Relaxed structures: LaPd2Si2

Films of LaPd2Si2 with (100) faces were cut to different thicknesses. Each has the bulk's composition, and bare surfaces. The in-plane lattice was held at the bulk's, and all atoms relaxed.

The (100) surface of LaPd2Si2 (I4/mmm), 4.3 Å film, relaxed in PBE (Quantum ESPRESSO):
10
Lattice="9.9767 0 0 0 4.3074 0 0 0 15.1521" pbc="T T F"
Si 1.212 2.154 6.407
Si 8.765 2.154 6.407
Pd 2.333 0 6.695
Pd 7.643 0 6.695
La 4.988 2.154 6.714
La 0 0 8.438
Pd 2.655 2.154 8.457
Pd 7.322 2.154 8.457
Si 3.777 0 8.745
Si 6.2 0 8.745

The (100) surface of LaPd2Si2 (I4/mmm), 6.5 Å film, relaxed in PBE (Quantum ESPRESSO):
15
Lattice="9.9767 0 0 0 4.3074 0 0 0 17.3042" pbc="T T F"
Si 1.244 2.154 6.439
Si 8.733 2.154 6.439
La 4.988 2.154 6.574
Pd 2.365 0 6.696
Pd 7.612 0 6.696
La 0 0 8.652
Si 3.803 0 8.652
Si 6.174 0 8.652
Pd 2.522 2.154 8.652
Pd 7.455 2.154 8.652
Pd 2.365 0 10.608
Pd 7.612 0 10.608
La 4.988 2.154 10.73
Si 1.244 2.154 10.865
Si 8.733 2.154 10.865

The (100) surface of LaPd2Si2 (I4/mmm), 8.6 Å film, relaxed in PBE (Quantum ESPRESSO):
20
Lattice="9.9767 0 0 0 4.3074 0 0 0 19.4563" pbc="T T F"
Si 1.259 2.154 6.447
Si 8.718 2.154 6.447
La 4.988 2.154 6.59
Pd 2.392 0 6.695
Pd 7.585 0 6.695
La 0 0 8.602
Si 3.798 0 8.664
Si 6.179 0 8.664
Pd 2.504 2.154 8.655
Pd 7.473 2.154 8.655
Pd 2.485 0 10.801
Pd 7.492 0 10.801
Si 1.191 2.154 10.792
Si 8.786 2.154 10.792
La 4.988 2.154 10.854
Pd 2.597 2.154 12.761
Pd 7.38 2.154 12.761
La 0 0 12.866
Si 3.729 0 13.009
Si 6.248 0 13.009
